Relaxed structures: In2GaAs2Sb

The amount of Sn in In2GaAs2Sb was varied, by putting it in place of one In atom (next to 4 As) in cells of 24 and 12 atoms. In each cell the atoms and the lattice relaxed.

In2GaAs2Sb (P3m1), relaxed in PBE (SIESTA):
{"group": "P3m1", "cell": {"a": 4.41, "c": 10.863}, "sites": [["As", "1b", "1/3", "2/3", 0.9952], ["As", "1c", "2/3", "1/3", 0.3272], ["Ga", "1a", 0, 0, 0.9295], ["In", "1b", "1/3", "2/3", 0.2441], ["In", "1c", "2/3", "1/3", 0.5738], ["Sb", "1a", 0, 0, 0.6801]]}

Sn substituting for In (next to 4 As) in In2GaAs2Sb (P3m1), 12.5% Sn, relaxed in r2SCAN (VASP):
{"group": "P3m1", "cell": {"a": 8.715, "c": 10.645}, "sites": [["As", "1a", 0, 0, 0.9945], ["As", "1c", "2/3", "1/3", 0.3292], ["As", "3d", 0.1678, 0.3357, 0.3268], ["As", "3d", 0.5, 0, 0.9926], ["Ga", "1b", "1/3", "2/3", 0.9291], ["Ga", "3d", 0.3367, 0.1683, 0.9318], ["In", "1c", "2/3", "1/3", 0.5774], ["In", "3d", 0.1658, 0.3316, 0.5762], ["In", "3d", 0.5023, 0.0045, 0.2405], ["Sb", "1b", "1/3", "2/3", 0.6775], ["Sb", "3d", 0.333, 0.1665, 0.6814], ["Sn", "1a", 0, 0, 0.2443]]}

Sn substituting for In (next to 4 As) in In2GaAs2Sb (P3m1), 12.5% Sn, relaxed in PBEsol (GPAW):
{"group": "P3m1", "cell": {"a": 8.665, "c": 10.603}, "sites": [["As", "1a", 0, 0, 0.9945], ["As", "1c", "2/3", "1/3", 0.3296], ["As", "3d", 0.0004, 0.5002, 0.9929], ["As", "3d", 0.1682, 0.3364, 0.3271], ["Ga", "1b", "1/3", "2/3", 0.9278], ["Ga", "3d", 0.3366, 0.1683, 0.9317], ["In", "1c", "2/3", "1/3", 0.5774], ["In", "3d", 0.1656, 0.3312, 0.576], ["In", "3d", 0.5023, 0.0046, 0.2407], ["Sb", "1b", "1/3", "2/3", 0.6766], ["Sb", "3d", 0.3331, 0.1665, 0.6814], ["Sn", "1a", 0, 0, 0.2447]]}

Sn substituting for In (next to 4 As) in In2GaAs2Sb (P3m1), 12.5% Sn, relaxed in PBE (SIESTA):
{"group": "P3m1", "cell": {"a": 8.879, "c": 10.844}, "sites": [["As", "1a", 0, 0, 0.9939], ["As", "1c", "2/3", "1/3", 0.3292], ["As", "3d", 0.0002, 0.5001, 0.9927], ["As", "3d", 0.1681, 0.3363, 0.3272], ["Ga", "1b", "1/3", "2/3", 0.9281], ["Ga", "3d", 0.3368, 0.1684, 0.9317], ["In", "1c", "2/3", "1/3", 0.5775], ["In", "3d", 0.1656, 0.3313, 0.5769], ["In", "3d", 0.5023, 0.0045, 0.2407], ["Sb", "1b", "1/3", "2/3", 0.6765], ["Sb", "3d", 0.3334, 0.1667, 0.6809], ["Sn", "1a", 0, 0, 0.2444]]}

Sn substituting for In (next to 4 As) in In2GaAs2Sb (P3m1), 25% Sn, relaxed in r2SCAN (VASP):
12
Lattice="2.1982 -3.8073 0 -4.3963 0 0 0 0 -21.1142" pbc="T T T"
As 0 0 -21.019
Ga 0 -2.538 -20.393
Sb 0 -2.538 -17.734
In -2.198 -1.269 -16.638
As -2.198 -1.269 -14.004
In 0 0 -13.153
As 0 0 -10.495
Ga 0 -2.538 -9.854
Sb 0 -2.538 -7.167
In -2.198 -1.269 -6.099
As -2.198 -1.269 -3.418
Sn 0 0 -2.548

Sn substituting for In (next to 4 As) in In2GaAs2Sb (P3m1), 25% Sn, relaxed in PBEsol (GPAW):
12
Lattice="2.1861 -3.7865 0 -4.3723 0 0 0 0 -20.9961" pbc="T T T"
As 0 0 -20.889
Ga 0 -2.524 -20.283
Sb 0 -2.524 -17.635
In -2.186 -1.262 -16.547
As -2.186 -1.262 -13.926
In 0 0 -13.088
As 0 0 -10.44
Ga 0 -2.524 -9.797
Sb 0 -2.524 -7.124
In -2.186 -1.262 -6.065
As -2.186 -1.262 -3.403
Sn 0 0 -2.527

Sn substituting for In (next to 4 As) in In2GaAs2Sb (P3m1), 25% Sn, relaxed in PBE (SIESTA):
12
Lattice="2.2379 -3.8762 0 -4.4759 0 0 0 0 -21.6005" pbc="T T T"
As 0 0 -21.485
Ga 0 -2.584 -20.83
Sb 0 -2.584 -18.12
In -2.238 -1.292 -17.008
As -2.238 -1.292 -14.325
In 0 0 -13.458
As 0 0 -10.749
Ga 0 -2.584 -10.091
Sb 0 -2.584 -7.35
In -2.238 -1.292 -6.269
As -2.238 -1.292 -3.526
Sn 0 0 -2.591
